Relaxed structures: Sr2TiSnO6

Films of Sr2TiSnO6 with (100) faces were cut to different thicknesses. Each has the bulk's composition, and bare surfaces. The in-plane lattice was held at the bulk's, and all atoms relaxed.

The (100) surface of Sr2TiSnO6 (I4/m), 5.6 Å film, relaxed in r2SCAN (VASP):
20
Lattice="5.6083 0 0 0 8.0396 0 0 0 18.1793" pbc="T T F"
O 1.193 0 6.712
O 4.066 4.02 6.69
Sr 5.472 2.012 7.336
Sr 5.472 6.028 7.336
Ti 2.93 4.02 8.031
Sn 2.56 0 8.096
O 2.802 2.048 8.136
O 2.802 5.991 8.136
O 0.976 4.02 8.18
O 4.554 0 8.483
O 3.858 4.02 9.696
O 1.828 0 9.999
O 0.002 1.971 10.043
O 0.002 6.068 10.043
Ti 5.483 0 10.148
Sn 0.244 4.02 10.083
Sr 2.941 2.008 10.843
Sr 2.941 6.032 10.843
O 4.346 0 11.49
O 1.611 4.02 11.468

The (100) surface of Sr2TiSnO6 (I4/m), 8.4 Å film, relaxed in r2SCAN (VASP):
30
Lattice="5.6083 0 0 0 8.0396 0 0 0 20.9718" pbc="T T F"
O 1.115 0 6.569
O 4.428 4.02 6.724
Sr 0.05 2.01 7.588
Sr 0.05 6.03 7.588
Sn 2.675 0 7.735
O 2.788 2.071 7.735
O 2.788 5.968 7.735
Ti 3.038 4.02 7.801
O 4.48 0 8.722
O 1.123 4.02 8.74
O 3.884 4.02 9.429
O 1.62 0 9.47
Ti 0 0 10.486
O 0 1.946 10.486
Sr 2.804 1.995 10.486
Sn 0 4.02 10.486
Sr 2.804 6.044 10.486
O 0 6.094 10.486
O 3.988 0 11.502
O 1.724 4.02 11.543
O 1.128 0 12.249
O 4.486 4.02 12.232
Sn 2.934 0 13.237
O 2.821 2.071 13.236
Ti 2.571 4.02 13.17
O 2.821 5.968 13.236
Sr 5.558 2.01 13.384
Sr 5.558 6.03 13.384
O 1.18 4.02 14.248
O 4.493 0 14.403

The (100) surface of Sr2TiSnO6 (I4/m), 11.2 Å film, relaxed in r2SCAN (VASP):
40
Lattice="5.6083 0 0 0 8.0396 0 0 0 23.7642" pbc="T T F"
O 1.1 0 6.553
O 4.457 4.02 6.729
Sr 0.049 2 7.592
Sr 0.049 6.039 7.592
Sn 2.658 0 7.722
O 2.789 2.075 7.723
O 2.789 5.965 7.723
Ti 3.062 4.02 7.8
O 4.438 0 8.737
O 1.156 4.02 8.744
O 1.575 0 9.436
O 3.908 4.02 9.428
Ti 5.578 0 10.49
Sr 2.805 1.994 10.495
O 5.577 1.958 10.479
Sn 0.055 4.02 10.463
Sr 2.805 6.046 10.495
O 5.577 6.082 10.479
O 3.956 0 11.593
O 1.717 4.02 11.663
O 1.087 0 12.101
O 4.457 4.02 12.172
Sn 2.749 0 13.301
Sr 5.608 2.026 13.269
O 2.836 2.062 13.285
Ti 2.834 4.02 13.274
O 2.836 5.977 13.285
Sr 5.608 6.013 13.269
O 4.504 0 14.337
O 1.229 4.02 14.328
O 1.648 0 15.02
O 3.975 4.02 15.027
Ti 5.351 0 15.965
O 0.015 1.945 16.042
Sn 0.146 4.02 16.042
O 0.015 6.095 16.042
Sr 2.755 2.019 16.172
Sr 2.755 6.02 16.172
O 3.955 0 17.035
O 1.704 4.02 17.211
